Relaxed structures: TiIrSi2

Films of TiIrSi2 with (001) faces were cut to different thicknesses. Each has the bulk's composition, and bare surfaces. Indices refer to the conventional cell of the ordered crystal (P21/m). The in-plane lattice was held at the bulk's, and all atoms relaxed.

The (001) surface of TiIrSi2 (P21/m), 6.0 Å film, relaxed in r2SCAN (VASP):
8
Lattice="3.9815 0 0 0 4.6847 0 0 0 18.7565" pbc="T T F"
Si 0.995 1.248 6.738
Ir 0.995 3.607 7.73
Ti 2.986 1.2 8.222
Si 2.986 3.469 8.967
Si 0.995 0.199 9.79
Ti 0.995 2.468 10.534
Ir 2.986 0.06 11.027
Si 2.986 2.42 12.019

The (001) surface of TiIrSi2 (P21/m), 6.0 Å film, relaxed in PBEsol (VASP):
8
Lattice="3.9911 0 0 0 4.6425 0 0 0 18.7565" pbc="T T F"
Si 0.998 1.209 6.761
Ir 0.998 3.545 7.738
Ti 2.993 1.177 8.234
Si 2.993 3.428 8.976
Si 0.998 0.207 9.781
Ti 0.998 2.458 10.522
Ir 2.993 0.09 11.018
Si 2.993 2.426 11.996

The (001) surface of TiIrSi2 (P21/m), 12.0 Å film, relaxed in r2SCAN (VASP):
16
Lattice="3.9815 0 0 0 4.6847 0 0 0 24.7786" pbc="T T F"
Si 0.995 1.234 6.728
Ir 0.995 3.599 7.66
Ti 2.986 1.243 8.253
Si 2.986 3.521 8.933
Si 0.995 0.216 9.668
Ti 0.995 2.497 10.58
Ir 2.986 0.126 11.125
Si 2.986 2.469 12.271
Si 0.995 0.182 12.508
Ir 0.995 2.525 13.653
Ti 2.986 0.154 14.198
Si 2.986 2.436 15.11
Si 0.995 3.815 15.846
Ti 0.995 1.408 16.525
Ir 2.986 3.736 17.118
Si 2.986 1.417 18.05

The (001) surface of TiIrSi2 (P21/m), 18.1 Å film, relaxed in r2SCAN (VASP):
24
Lattice="3.9815 0 0 0 4.6847 0 0 0 30.8007" pbc="T T F"
Si 0.995 1.255 6.714
Ir 0.995 3.616 7.638
Ti 2.986 1.263 8.245
Si 2.986 3.542 8.912
Si 0.995 0.231 9.648
Ti 0.995 2.516 10.542
Ir 2.986 0.144 11.118
Si 2.986 2.501 12.226
Si 0.995 0.238 12.491
Ir 0.995 2.561 13.622
Ti 2.986 0.174 14.213
Si 2.986 2.453 15.101
Si 0.995 3.866 15.7
Ti 0.995 1.46 16.588
Ir 2.986 3.758 17.178
Si 2.986 1.396 18.31
Si 0.995 3.818 18.575
Ir 0.995 1.491 19.683
Ti 2.986 3.803 20.259
Si 2.986 1.403 21.153
Si 0.995 2.777 21.889
Ti 0.995 0.371 22.556
Ir 2.986 2.703 23.163
Si 2.986 0.379 24.086

The (001) surface of TiIrSi2 (P21/m), 18.1 Å film, relaxed in PBEsol (VASP):
24
Lattice="3.9911 0 0 0 4.6425 0 0 0 30.8007" pbc="T T F"
Si 0.998 1.194 6.763
Ir 0.998 3.527 7.693
Ti 2.993 1.204 8.274
Si 2.993 3.46 8.966
Si 0.998 0.224 9.668
Ti 0.998 2.479 10.59
Ir 2.993 0.13 11.137
Si 2.993 2.469 12.252
Si 0.998 0.201 12.501
Ir 0.998 2.515 13.639
Ti 2.993 0.157 14.201
Si 2.993 2.411 15.115
Si 0.998 3.851 15.685
Ti 0.998 1.462 16.6
Ir 2.993 3.747 17.162
Si 2.993 1.419 18.299
Si 0.998 3.793 18.548
Ir 0.998 1.489 19.664
Ti 2.993 3.783 20.21
Si 2.993 1.396 21.133
Si 0.998 2.802 21.835
Ti 0.998 0.416 22.527
Ir 2.993 2.735 23.108
Si 2.993 0.425 24.038
